Relaxed structures: CaCuAs

Films of CaCuAs with (10-10) faces were cut to different thicknesses. Each has the bulk's composition, and bare surfaces. Indices refer to the conventional cell of the ordered crystal (P-62m). The in-plane lattice was held at the bulk's, and all atoms relaxed.

The (10-10) surface of CaCuAs (P-62m), 5.8 Å film, relaxed in r2SCAN:
9
Lattice="4.1944 0 0 0 6.8241 0 0 0 17.9301" pbc="T T F"
Ca 0 5 6.471
As 2.097 0.006 6.943
Cu 2.097 2.368 7.751
Ca 0 0.534 8.965
As 0 3.492 8.965
Cu 2.097 5.112 8.965
Cu 2.097 2.368 10.179
As 2.097 0.006 10.987
Ca 0 5 11.459

The (10-10) surface of CaCuAs (P-62m), 5.8 Å film, relaxed in PBEsol:
9
Lattice="4.1668 0 0 0 6.7326 0 0 0 17.9301" pbc="T T F"
Ca 0 4.908 6.483
As 2.083 0.007 6.962
Cu 2.083 2.365 7.752
Ca 0 0.521 8.965
As 0 3.449 8.965
Cu 2.083 5.032 8.965
Cu 2.083 2.365 10.178
As 2.083 0.007 10.968
Ca 0 4.908 11.447

The (10-10) surface of CaCuAs (P-62m), 11.7 Å film, relaxed in r2SCAN:
18
Lattice="4.1944 0 0 0 6.8241 0 0 0 23.7606" pbc="T T F"
Ca 0 4.994 6.424
As 2.097 6.814 6.929
Cu 2.097 2.437 7.941
Cu 2.097 5.079 8.828
Ca 0 0.528 8.853
As 0 3.444 8.864
Cu 2.097 2.583 10.459
As 2.097 6.82 10.898
Ca 0 4.835 11.38
Ca 0 1.423 12.381
As 2.097 3.408 12.863
Cu 2.097 5.995 13.302
As 0 0.031 14.897
Cu 2.097 1.667 14.933
Ca 0 3.94 14.908
Cu 2.097 5.849 15.819
As 2.097 3.402 16.832
Ca 0 1.582 17.336

The (10-10) surface of CaCuAs (P-62m), 11.7 Å film, relaxed in PBEsol:
18
Lattice="4.1668 0 0 0 6.7326 0 0 0 23.7606" pbc="T T F"
Ca 0 4.887 6.482
As 2.083 6.721 6.976
Cu 2.083 2.373 7.944
Ca 0 0.511 8.883
As 0 3.4 8.924
Cu 2.083 5 8.886
Cu 2.083 2.587 10.46
As 2.083 0.017 10.897
Ca 0 4.802 11.412
Ca 0 1.436 12.349
As 2.083 3.384 12.863
Cu 2.083 5.954 13.301
As 0 0.033 14.837
Cu 2.083 1.633 14.875
Ca 0 3.877 14.877
Cu 2.083 5.739 15.816
As 2.083 3.354 16.784
Ca 0 1.52 17.278

The (10-10) surface of CaCuAs (P-62m), 17.5 Å film, relaxed in r2SCAN:
27
Lattice="4.1944 0 0 0 6.8241 0 0 0 29.5912" pbc="T T F"
Ca 0 4.982 6.39
As 2.097 6.813 6.884
Cu 2.097 2.423 7.882
Ca 0 0.53 8.808
As 0 3.448 8.848
Cu 2.097 5.081 8.799
Cu 2.097 2.591 10.403
As 2.097 0.005 10.854
Ca 0 4.867 11.361
Ca 0 1.422 12.311
As 2.097 3.412 12.827
Cu 2.097 6.018 13.368
Cu 2.097 1.606 14.796
Ca 0 3.942 14.796
As 0 6.81 14.796
Cu 2.097 6.018 16.223
As 2.097 3.412 16.764
Ca 0 1.422 17.28
Ca 0 4.867 18.23
As 2.097 0.005 18.737
Cu 2.097 2.591 19.188
As 0 3.448 20.743
Ca 0 0.53 20.783
Cu 2.097 5.081 20.792
Cu 2.097 2.423 21.709
As 2.097 6.813 22.707
Ca 0 4.982 23.201

The (10-10) surface of CaCuAs (P-62m), 17.5 Å film, relaxed in PBEsol:
27
Lattice="4.1668 0 0 0 6.7326 0 0 0 29.5912" pbc="T T F"
Ca 0 4.879 6.487
As 2.083 6.713 6.971
Cu 2.083 2.375 7.945
Ca 0 0.509 8.878
As 0 3.399 8.936
Cu 2.083 5.002 8.892
Cu 2.083 2.579 10.453
As 2.083 0.013 10.897
Ca 0 4.815 11.419
Ca 0 1.417 12.332
As 2.083 3.375 12.858
Cu 2.083 5.944 13.388
Cu 2.083 1.599 14.796
Ca 0 3.89 14.796
As 0 6.729 14.796
Cu 2.083 5.944 16.203
As 2.083 3.375 16.734
Ca 0 1.417 17.26
Ca 0 4.815 18.173
As 2.083 0.013 18.694
Cu 2.083 2.579 19.138
Ca 0 0.509 20.714
As 0 3.399 20.656
Cu 2.083 5.002 20.7
Cu 2.083 2.375 21.646
As 2.083 6.713 22.62
Ca 0 4.879 23.104
